Relaxed structures: CdHgZn2S4

Hydrostatic pressure was applied to CdHgZn2S4. The atoms and the lattice relaxed at each pressure.

CdHgZn2S4 (Cm), relaxed in HSE06 (our DFT code):
{"group": "Cm", "cell": {"a": 14.756, "b": 3.987, "c": 6.961, "beta": 117.47}, "sites": [["Cd", "2a", 0.4949, 0.5, 0.3294], ["Hg", "2a", 0.2539, 0.5, 0.4235], ["S", "2a", 0.0605, 0.5, 0.2125], ["S", "2a", 0.0628, 0, 0.7396], ["S", "2a", 0.3018, 0.5, 0.1157], ["S", "2a", 0.3224, 0, 0.6763], ["Zn", "2a", 0.0044, 0.5, 0.839], ["Zn", "2a", 0.2452, 0, 0.91]]}

CdHgZn2S4 (Cm), relaxed in LDA (CP2K):
{"group": "Cm", "cell": {"a": 14.469, "b": 3.901, "c": 6.838, "beta": 117.14}, "sites": [["Cd", "2a", 0.0059, 0, 0.6693], ["Hg", "2a", 0.2452, 0, 0.5763], ["S", "2a", 0.1762, 0.5, 0.3198], ["S", "2a", 0.1993, 0, 0.8886], ["S", "2a", 0.437, 0.5, 0.2584], ["S", "2a", 0.4388, 0, 0.7889], ["Zn", "2a", 0.2559, 0.5, 0.0918], ["Zn", "2a", 0.4957, 0, 0.1609]]}

CdHgZn2S4 (Cm), at 2 GPa, relaxed in HSE06 (our DFT code):
{"group": "Cm", "cell": {"a": 14.613, "b": 3.946, "c": 6.897, "beta": 117.38}, "sites": [["Cd", "2a", 0.4945, 0.5, 0.3296], ["Hg", "2a", 0.254, 0.5, 0.4239], ["S", "2a", 0.0607, 0.5, 0.2124], ["S", "2a", 0.0629, 0, 0.7393], ["S", "2a", 0.3015, 0.5, 0.1151], ["S", "2a", 0.3229, 0, 0.6774], ["Zn", "2a", 0.0046, 0.5, 0.8388], ["Zn", "2a", 0.245, 0, 0.9096]]}

CdHgZn2S4 (Cm), at 2 GPa, relaxed in PBEsol (our DFT code):
{"group": "Cm", "cell": {"a": 14.449, "b": 3.896, "c": 6.824, "beta": 117.18}, "sites": [["Cd", "2a", 0.0065, 0, 0.6704], ["Hg", "2a", 0.246, 0, 0.5754], ["S", "2a", 0.1757, 0.5, 0.3194], ["S", "2a", 0.1993, 0, 0.8872], ["S", "2a", 0.4368, 0.5, 0.2605], ["S", "2a", 0.4394, 0, 0.7887], ["Zn", "2a", 0.2554, 0.5, 0.0913], ["Zn", "2a", 0.4949, 0, 0.1611]]}

CdHgZn2S4 (Cm), at 2 GPa, relaxed in r2SCAN (our DFT code):
{"group": "Cm", "cell": {"a": 14.544, "b": 3.922, "c": 6.884, "beta": 117.08}, "sites": [["Cd", "2a", 0.4935, 0.5, 0.3302], ["Hg", "2a", 0.2536, 0.5, 0.4244], ["S", "2a", 0.0602, 0.5, 0.2101], ["S", "2a", 0.0634, 0, 0.7398], ["S", "2a", 0.3006, 0.5, 0.1124], ["S", "2a", 0.3245, 0, 0.681], ["Zn", "2a", 0.0052, 0.5, 0.8392], ["Zn", "2a", 0.2448, 0, 0.9089]]}

CdHgZn2S4 (Cm), at 2 GPa, relaxed in MS0 (VASP):
{"group": "Cm", "cell": {"a": 14.609, "b": 3.934, "c": 6.887, "beta": 117.23}, "sites": [["Cd", "2a", 0.4932, 0.5, 0.329], ["Hg", "2a", 0.2523, 0.5, 0.4246], ["S", "2a", 0.06, 0.5, 0.2098], ["S", "2a", 0.0641, 0, 0.7398], ["S", "2a", 0.3006, 0.5, 0.1147], ["S", "2a", 0.3242, 0, 0.6792], ["Zn", "2a", 0.0056, 0.5, 0.8379], ["Zn", "2a", 0.2461, 0, 0.9111]]}

CdHgZn2S4 (Cm), at 2 GPa, relaxed in LDA (CP2K):
{"group": "Cm", "cell": {"a": 14.343, "b": 3.863, "c": 6.781, "beta": 117.02}, "sites": [["Cd", "2a", 0.0066, 0, 0.6694], ["Hg", "2a", 0.2453, 0, 0.5757], ["S", "2a", 0.1756, 0.5, 0.3188], ["S", "2a", 0.1996, 0, 0.889], ["S", "2a", 0.4369, 0.5, 0.2589], ["S", "2a", 0.4387, 0, 0.789], ["Zn", "2a", 0.2561, 0.5, 0.0923], ["Zn", "2a", 0.4953, 0, 0.1609]]}

CdHgZn2S4 (Cm), at 4 GPa, relaxed in HSE06 (our DFT code):
{"group": "Cm", "cell": {"a": 14.487, "b": 3.908, "c": 6.84, "beta": 117.27}, "sites": [["Cd", "2a", 0.0062, 0, 0.6706], ["Hg", "2a", 0.2461, 0, 0.5754], ["S", "2a", 0.1764, 0.5, 0.3214], ["S", "2a", 0.1989, 0, 0.8854], ["S", "2a", 0.437, 0.5, 0.2612], ["S", "2a", 0.4392, 0, 0.7878], ["Zn", "2a", 0.2552, 0.5, 0.0909], ["Zn", "2a", 0.495, 0, 0.1614]]}

CdHgZn2S4 (Cm), at 4 GPa, relaxed in PBEsol (our DFT code):
{"group": "Cm", "cell": {"a": 14.328, "b": 3.859, "c": 6.768, "beta": 117.04}, "sites": [["Cd", "2a", 0.0074, 0, 0.671], ["Hg", "2a", 0.2462, 0, 0.5742], ["S", "2a", 0.1748, 0.5, 0.3179], ["S", "2a", 0.1999, 0, 0.8874], ["S", "2a", 0.4366, 0.5, 0.2615], ["S", "2a", 0.4393, 0, 0.7889], ["Zn", "2a", 0.2555, 0.5, 0.0917], ["Zn", "2a", 0.4942, 0, 0.1613]]}

CdHgZn2S4 (Cm), at 4 GPa, relaxed in r2SCAN (our DFT code):
{"group": "Cm", "cell": {"a": 14.42, "b": 3.884, "c": 6.827, "beta": 116.91}, "sites": [["Cd", "2a", 0.4925, 0.5, 0.3299], ["Hg", "2a", 0.2531, 0.5, 0.4255], ["S", "2a", 0.0602, 0.5, 0.2097], ["S", "2a", 0.0638, 0, 0.7391], ["S", "2a", 0.3001, 0.5, 0.1123], ["S", "2a", 0.3254, 0, 0.6821], ["Zn", "2a", 0.0058, 0.5, 0.8389], ["Zn", "2a", 0.2449, 0, 0.9086]]}

CdHgZn2S4 (Cm), at 4 GPa, relaxed in MS0 (VASP):
{"group": "Cm", "cell": {"a": 14.486, "b": 3.886, "c": 6.838, "beta": 117.21}, "sites": [["Cd", "2a", 0.0074, 0, 0.6731], ["Hg", "2a", 0.2459, 0, 0.5725], ["S", "2a", 0.1749, 0.5, 0.3165], ["S", "2a", 0.2001, 0, 0.8855], ["S", "2a", 0.4369, 0.5, 0.2629], ["S", "2a", 0.4385, 0, 0.7899], ["Zn", "2a", 0.2563, 0.5, 0.0915], ["Zn", "2a", 0.4939, 0, 0.1621]]}

CdHgZn2S4 (Cm), at 4 GPa, relaxed in LDA (CP2K):
{"group": "Cm", "cell": {"a": 14.231, "b": 3.828, "c": 6.73, "beta": 116.87}, "sites": [["Cd", "2a", 0.0074, 0, 0.6695], ["Hg", "2a", 0.2454, 0, 0.5751], ["S", "2a", 0.1748, 0.5, 0.3178], ["S", "2a", 0.2001, 0, 0.8895], ["S", "2a", 0.4367, 0.5, 0.2596], ["S", "2a", 0.4386, 0, 0.7889], ["Zn", "2a", 0.2562, 0.5, 0.093], ["Zn", "2a", 0.4948, 0, 0.1607]]}

CdHgZn2S4 (Cm), at 6 GPa, relaxed in HSE06 (our DFT code):
{"group": "Cm", "cell": {"a": 14.377, "b": 3.873, "c": 6.787, "beta": 117.14}, "sites": [["Cd", "2a", 0.0071, 0, 0.6715], ["Hg", "2a", 0.2464, 0, 0.5741], ["S", "2a", 0.1754, 0.5, 0.3198], ["S", "2a", 0.1995, 0, 0.8855], ["S", "2a", 0.4368, 0.5, 0.2622], ["S", "2a", 0.4391, 0, 0.7882], ["Zn", "2a", 0.2553, 0.5, 0.0912], ["Zn", "2a", 0.4943, 0, 0.1616]]}

CdHgZn2S4 (Cm), at 6 GPa, relaxed in PBEsol (our DFT code):
{"group": "Cm", "cell": {"a": 14.221, "b": 3.825, "c": 6.716, "beta": 116.85}, "sites": [["Cd", "2a", 0.0088, 0, 0.6724], ["Hg", "2a", 0.2468, 0, 0.5723], ["S", "2a", 0.1735, 0.5, 0.3161], ["S", "2a", 0.2007, 0, 0.8872], ["S", "2a", 0.4362, 0.5, 0.2629], ["S", "2a", 0.4393, 0, 0.7895], ["Zn", "2a", 0.2555, 0.5, 0.092], ["Zn", "2a", 0.4933, 0, 0.1615]]}

CdHgZn2S4 (Cm), at 6 GPa, relaxed in r2SCAN (our DFT code):
{"group": "Cm", "cell": {"a": 14.308, "b": 3.848, "c": 6.772, "beta": 116.67}, "sites": [["Cd", "2a", 0.0088, 0, 0.6711], ["Hg", "2a", 0.2478, 0, 0.5728], ["S", "2a", 0.1733, 0.5, 0.3165], ["S", "2a", 0.2007, 0, 0.8874], ["S", "2a", 0.4355, 0.5, 0.2621], ["S", "2a", 0.44, 0, 0.7911], ["Zn", "2a", 0.2548, 0.5, 0.0914], ["Zn", "2a", 0.4932, 0, 0.1615]]}

CdHgZn2S4 (Cm), at 6 GPa, relaxed in MS0 (VASP):
{"group": "Cm", "cell": {"a": 14.36, "b": 3.854, "c": 6.784, "beta": 117.02}, "sites": [["Cd", "2a", 0.0083, 0, 0.6746], ["Hg", "2a", 0.2464, 0, 0.5704], ["S", "2a", 0.174, 0.5, 0.3147], ["S", "2a", 0.2007, 0, 0.8851], ["S", "2a", 0.4366, 0.5, 0.2647], ["S", "2a", 0.4386, 0, 0.7911], ["Zn", "2a", 0.2562, 0.5, 0.0904], ["Zn", "2a", 0.4932, 0, 0.163]]}

CdHgZn2S4 (Cm), at 6 GPa, relaxed in LDA (CP2K):
{"group": "Cm", "cell": {"a": 14.131, "b": 3.795, "c": 6.682, "beta": 116.69}, "sites": [["Cd", "2a", 0.0085, 0, 0.6703], ["Hg", "2a", 0.2458, 0, 0.574], ["S", "2a", 0.1738, 0.5, 0.3165], ["S", "2a", 0.2007, 0, 0.8896], ["S", "2a", 0.4364, 0.5, 0.2606], ["S", "2a", 0.4385, 0, 0.7889], ["Zn", "2a", 0.2563, 0.5, 0.0936], ["Zn", "2a", 0.4941, 0, 0.1605]]}
